Relaxed structures: SrCu2O2

Biaxial strain was applied to SrCu2O2 in the (110) plane. Positive strain is tensile. Indices refer to the conventional cell of the ordered crystal (I41/amd). The atoms and the rest of the lattice relaxed, so that the only stress is the imposed one.

SrCu2O2 (I41/amd), relaxed in PBE+D4 (CP2K):
{"group": "I4_1/amd", "origin": 2, "cell": {"a": 5.49, "c": 9.895}, "sites": [["Cu", "8c", 0, 0, 0], ["O", "8e", 0, 0.25, 0.1265], ["Sr", "4b", 0, 0.25, 0.375]]}

SrCu2O2 (I41/amd), -2% biaxial strain in the (110) plane, relaxed in r2SCAN (VASP):
{"group": "Fddd", "origin": 2, "cell": {"a": 7.564, "b": 7.941, "c": 9.646}, "sites": [["Cu", "16d", 0, 0, 0.5], ["O", "16g", 0.125, 0.125, 0.3743], ["Sr", "8a", 0.125, 0.125, 0.125]]}

SrCu2O2 (I41/amd), -2% biaxial strain in the (110) plane, relaxed in PBE (VASP):
{"group": "Fddd", "origin": 2, "cell": {"a": 7.694, "b": 8.076, "c": 9.665}, "sites": [["Cu", "16d", 0, 0, 0.5], ["O", "16g", 0.125, 0.125, 0.3747], ["Sr", "8a", 0.125, 0.125, 0.125]]}

SrCu2O2 (I41/amd), -2% biaxial strain in the (110) plane, relaxed in PBE+D4 (CP2K):
{"group": "Fddd", "origin": 2, "cell": {"a": 7.608, "b": 7.988, "c": 9.697}, "sites": [["Cu", "16d", 0, 0, 0.5], ["O", "16g", 0.125, 0.125, 0.3733], ["Sr", "8a", 0.125, 0.125, 0.125]]}

SrCu2O2 (I41/amd), -1% biaxial strain in the (110) plane, relaxed in r2SCAN (VASP):
{"group": "Fddd", "origin": 2, "cell": {"a": 7.641, "b": 7.826, "c": 9.744}, "sites": [["Cu", "16d", 0, 0, 0.5], ["O", "16g", 0.125, 0.125, 0.3743], ["Sr", "8a", 0.125, 0.125, 0.125]]}

SrCu2O2 (I41/amd), -1% biaxial strain in the (110) plane, relaxed in PBE (VASP):
{"group": "Fddd", "origin": 2, "cell": {"a": 7.773, "b": 7.959, "c": 9.763}, "sites": [["Cu", "16d", 0, 0, 0.5], ["O", "16g", 0.125, 0.125, 0.3747], ["Sr", "8a", 0.125, 0.125, 0.125]]}

SrCu2O2 (I41/amd), -1% biaxial strain in the (110) plane, relaxed in PBE+D4 (CP2K):
{"group": "Fddd", "origin": 2, "cell": {"a": 7.685, "b": 7.872, "c": 9.796}, "sites": [["Cu", "16d", 0, 0, 0.5], ["O", "16g", 0.125, 0.125, 0.3733], ["Sr", "8a", 0.125, 0.125, 0.125]]}

SrCu2O2 (I41/amd), +1% biaxial strain in the (110) plane, relaxed in r2SCAN (VASP):
{"group": "Fddd", "origin": 2, "cell": {"a": 7.617, "b": 7.796, "c": 9.941}, "sites": [["Cu", "16c", 0, 0, 0], ["O", "16g", 0.125, 0.125, 0.3753], ["Sr", "8b", 0.125, 0.125, 0.625]]}

SrCu2O2 (I41/amd), +1% biaxial strain in the (110) plane, relaxed in PBE (VASP):
{"group": "Fddd", "origin": 2, "cell": {"a": 7.751, "b": 7.93, "c": 9.96}, "sites": [["Cu", "16c", 0, 0, 0], ["O", "16g", 0.125, 0.125, 0.3749], ["Sr", "8b", 0.125, 0.125, 0.625]]}

SrCu2O2 (I41/amd), +1% biaxial strain in the (110) plane, relaxed in PBE+D4 (CP2K):
{"group": "Fddd", "origin": 2, "cell": {"a": 7.664, "b": 7.841, "c": 9.994}, "sites": [["Cu", "16c", 0, 0, 0], ["O", "16g", 0.125, 0.125, 0.3762], ["Sr", "8b", 0.125, 0.125, 0.625]]}

SrCu2O2 (I41/amd), +2% biaxial strain in the (110) plane, relaxed in r2SCAN (VASP):
{"group": "Fddd", "origin": 2, "cell": {"a": 7.523, "b": 7.873, "c": 10.039}, "sites": [["Cu", "16c", 0, 0, 0], ["O", "16g", 0.125, 0.125, 0.3748], ["Sr", "8b", 0.125, 0.125, 0.625]]}

SrCu2O2 (I41/amd), +2% biaxial strain in the (110) plane, relaxed in PBE (VASP):
{"group": "Fddd", "origin": 2, "cell": {"a": 7.656, "b": 8.008, "c": 10.059}, "sites": [["Cu", "16c", 0, 0, 0], ["O", "16g", 0.125, 0.125, 0.3745], ["Sr", "8b", 0.125, 0.125, 0.625]]}

SrCu2O2 (I41/amd), +2% biaxial strain in the (110) plane, relaxed in PBE+D4 (CP2K):
{"group": "Fddd", "origin": 2, "cell": {"a": 7.57, "b": 7.918, "c": 10.093}, "sites": [["Cu", "16c", 0, 0, 0], ["O", "16g", 0.125, 0.125, 0.3758], ["Sr", "8b", 0.125, 0.125, 0.625]]}

SrCu2O2 (I41/amd), +2% biaxial strain in the (110) plane, other dimensions held, relaxed in r2SCAN (VASP):
{"group": "Fddd", "origin": 2, "cell": {"a": 7.718, "b": 7.873, "c": 10.039}, "sites": [["Cu", "16c", 0, 0, 0], ["O", "16g", 0.125, 0.125, 0.3734], ["Sr", "8b", 0.125, 0.125, 0.625]]}

SrCu2O2 (I41/amd), +2% biaxial strain in the (110) plane, other dimensions held, relaxed in PBE (VASP):
{"group": "Fddd", "origin": 2, "cell": {"a": 7.851, "b": 8.008, "c": 10.059}, "sites": [["Cu", "16c", 0, 0, 0], ["O", "16g", 0.125, 0.125, 0.3731], ["Sr", "8b", 0.125, 0.125, 0.625]]}

SrCu2O2 (I41/amd), +2% biaxial strain in the (110) plane, other dimensions held, relaxed in PBE+D4 (CP2K):
{"group": "Fddd", "origin": 2, "cell": {"a": 7.763, "b": 7.918, "c": 10.093}, "sites": [["Cu", "16c", 0, 0, 0], ["O", "16g", 0.125, 0.125, 0.3745], ["Sr", "8b", 0.125, 0.125, 0.625]]}
